Computed properties of CsAgH4SO5 (Cm)

This crystal was modelled from CsLiH4SO5 (Cm) by replacing Li by Ag.

Method
PBE: plane-wave DFT (VASP), gave the structure
PBE0@PBE: hybrid DFT (GPAW), at the PBE geometry
MACE-MPA-0: machine-learned potential, relaxed for itself
r2SCAN: meta-GGA DFT (VASP), at the PBE geometry

Computing times, on virtual CPUs of a shared server
Method | k-points | One run
PBE (VASP) | 5×5×6 | not given
r2SCAN (VASP) | 5×5×6 | not given
PBE0@PBE (GPAW) | 3×3×3 | 3 min on 4 CPUs
MACE-MPA-0 | n/a | under 1 s on 1 CPU
One run is the wall time to compute the 12-atom cell from scratch, at fixed geometry with those k-points, plus any analysis of its bands, orbitals and charges, which differs between methods.

The PBE0@PBE k-mesh misses a band edge, which was reached by a step of 0.09 eV along the PBE bands. The formation energy's elemental references include the S8 molecule.

Properties
Property | Method and value
Band gap (eV) | PBE gives 3.05, PBE0@PBE gives 5.17, r2SCAN gives 3.45
Formation energy (eV/atom) | PBE gives −1.112, MACE-MPA-0 gives −1.258
Volume per atom (Å³) | PBE gives 15.08, MACE-MPA-0 gives 15.66
Harmonic-mean electron mass (m_e) | PBE gives 1.053
Harmonic-mean hole mass (m_e) | PBE gives 4.95

In PBE the gap is indirect.

Stability
At 0 K, MACE-MPA-0 finds it unstable, with imaginary vibration at the zone centre (down to 101i cm⁻¹).

Structure
The crystal is monoclinic (Cm). Its primitive cell in extended XYZ format, in Å:
12
Lattice="-3.0365 -6.3649 0.072 3.0365 -6.3649 0.072 0 1.4855 4.6661" pbc="T T T"
H -0.786 -1.572 3.79
H 0.786 -1.572 3.79
H 0 -6.468 2.047
H 0 -6.001 3.624
Ag 0 -3.499 2.025
O 0 -5.696 2.674
O 1.221 -9.754 0.517
O -1.221 -9.754 0.517
O 0 -1.457 3.177
O 0 -7.608 0.687
S 0 -9.074 1.194
Cs 0 0.02 0.191

Cs has 6 O at 3.20 to 3.41 Å; Ag has 4 O at 2.29 to 2.41 Å; S has 3 O at 1.55 Å.